Relaxed structures: PtCu

Films of PtCu with (11-20) faces were cut to different thicknesses. Each has the bulk's composition, and bare surfaces. Indices refer to the conventional cell of the ordered crystal (R-3m). On the cubic axes of the simpler crystal in which Cu and Pt aren't told apart, (11-20) is of the type {110}. The in-plane lattice was held at the bulk's, and all atoms relaxed.

The (11-20) surface of PtCu (R-3m), 4.1 Å film, relaxed in PBE (Quantum ESPRESSO):
6
Lattice="4.5956 -0.0011 0 -1.6206 4.442 0 0 0 15.7336" pbc="T T F"
Cu 2.298 -0.001 6.608
Pt -0.81 2.221 6.552
Pt 0 0 7.867
Cu 1.488 2.22 7.867
Cu 2.298 -0.001 9.125
Pt -0.81 2.221 9.182
